Computed properties of InAl2As2P (Pm)

InAl2As2P was modelled from GaAl2As2Sb (Pm; itself made from AlAs by substitution) by replacing Ga by In, then replacing Sb by P.

Our DFT code relaxed the cell in r2SCAN, with our DFT code's soft PAW datasets, plane waves to 500 eV, Gaussian smearing of 0.02 eV. That geometry also served for the hybrid HSE06 (VASP). A copy was also relaxed with PBEsol (our DFT code).

Computing times, on virtual CPUs of a shared AMD EPYC server
Method | k-points | One run
r2SCAN (our DFT code) | 3×6×2 | 56 s on 1 CPU
PBEsol (our DFT code) | 3×6×2 | 32 s on 1 CPU
rSCAN (VASP) | 3×6×2 | not given
r2SCAN0 (VASP) | 2×3×1 | not given
HSE06 (VASP) | 2×3×1 | not given
One run is the wall time to compute the 12-atom cell from scratch, at fixed geometry with those k-points, plus any analysis of its bands, orbitals and charges, which differs between methods.

The formation energy's elemental references include orthorhombic P.

The crystal is monoclinic (Pm). Its primitive cell in POSCAR format:
InAl2As2P
1.0
7.0384 0 -0.0077
0 4.0705 0
-0.011 0 9.9486
Al In As P
4 2 4 2
Direct
0.3376 0 0.3291
0.508 0.5 0.0021
0.6714 0 0.6676
0.8276 0.5 0.3323
0.9914 0 0.0044
0.1644 0.5 0.665
0.166 0.5 0.4005
0.3481 0 0.0825
0.5164 0.5 0.7545
0.6666 0 0.419
0.9855 0 0.7486
0.8169 0.5 0.0946

Property | r2SCAN | HSE06 | PBEsol
Band gap (eV) | 1.85 | 2.21 | 1.40
Formation energy (eV/atom) | −0.561 | n/a | −0.376
Volume per atom (Å³) | 23.75 | n/a | 23.61
Mean static permittivity | n/a | n/a | 12.4
Bulk modulus (GPa) | n/a | n/a | 71

In r2SCAN the gap is nearly direct; the valence edge is mainly As p and P p; the conduction edge is mainly Al p and In p. r2SCAN0 typically makes a semiconductor's gap 0.7 eV too wide. The hybrid r2SCAN0 in the program VASP disagrees on the band gap, giving 3.08 eV.

At 0 K, r2SCAN finds no imaginary vibration at the zone centre.